Trigonal VMoWSi3C6 from first principles

VMoWSi3C6 was built from NbMo2Si3C6 (P3m1; itself made from SiC by substitution) by replacing Nb by V, then making a 1 + 1 superlattice of Mo and W (0001) planes (on the ordered crystal's own axes).

How was it computed?
We optimised the atoms and lattice with plane-wave r2SCAN in VASP, keeping the symmetry. We then ran the hybrid HSE06 (VASP) on the result.

Computing times, on virtual CPUs of a shared Intel Xeon server
Method | k-points | One run
r2SCAN (VASP) | 11×11×2 | not given
r2SCAN (GPAW) | 11×11×2 | 2.3 min on 8 CPUs
OFR2 (VASP) | 11×11×2 | not given
SCAN (VASP) | 11×11×2 | not given
HSE06 (VASP) | 10×10×2 | not given
PBEsol+DMFT (w2dynamics) | 14×14×2 | not given
One run is the wall time to compute the 12-atom cell from scratch, at fixed geometry with those k-points, plus any analysis of its bands, orbitals and charges, which differs between methods. HSE06 (VASP) takes its exact exchange from every second k-point along each axis. DMFT's k-points and times are for primitive cells, which can have fewer atoms, and one run covers its bands and all the iterations of its loop.

The formation energy's elemental references include diamond-cubic C. HSE06 tends to make a metal's bands too wide and its moments too large, so a GGA is often nearer to measurement. The density of states is a broadened average over interpolated bands, and can be 20% or more from the value at the Fermi level itself.

Where are the atoms?
data_VMoWSi3C6
_symmetry_space_group_name_H-M 'P3m1'
_symmetry_Int_Tables_number 156
_cell_length_a 3.103
_cell_length_b 3.103
_cell_length_c 16.349
_cell_angle_alpha 90
_cell_angle_beta 90
_cell_angle_gamma 120
loop_
_atom_site_label
_atom_site_fract_x
_atom_site_fract_y
_atom_site_fract_z
C1 0 0 0.8893
C2 0 0 0.382
C3 0.3333 0.6667 0.7013
C4 0.6667 0.3333 0.1958
C5 0.6667 0.3333 0.548
C6 0.3333 0.6667 0.0424
Si1 0.6667 0.3333 0.6653
Si2 0.3333 0.6667 0.1609
Si3 0 0 0.0063
V1 0 0 0.4987
W1 0.3333 0.6667 0.8309
Mo1 0.6667 0.3333 0.3253

What is known of its stability?
At 0 K, the machine-learned potential PET-MAD-S 1.6 finds no imaginary vibration in a supercell of 48 atoms. In r2SCAN it is unstable against its elements.

What does the calculation predict?
Formation energy (eV/atom): r2SCAN gives 0.102
Volume per atom (Å³): r2SCAN gives 11.36
Density of states within 0.4 eV of E_F (states/eV per atom): r2SCAN gives 0.41, HSE06 gives 0.28

It has no band gap in r2SCAN, and the states at the Fermi level are mainly V d, Mo d and W d. It has none in HSE06 either. Dynamical mean-field theory (PBEsol+DMFT in w2dynamics; U = 3.2 eV and J = 0.53 eV on Mo d; U = 4.9 eV and J = 0.64 eV on V d) describes the paramagnet at 600 K. Such results depend on U and J. The paramagnet is a Fermi liquid. It has a mass enhancement of 1.1 and no large unscreened d moment.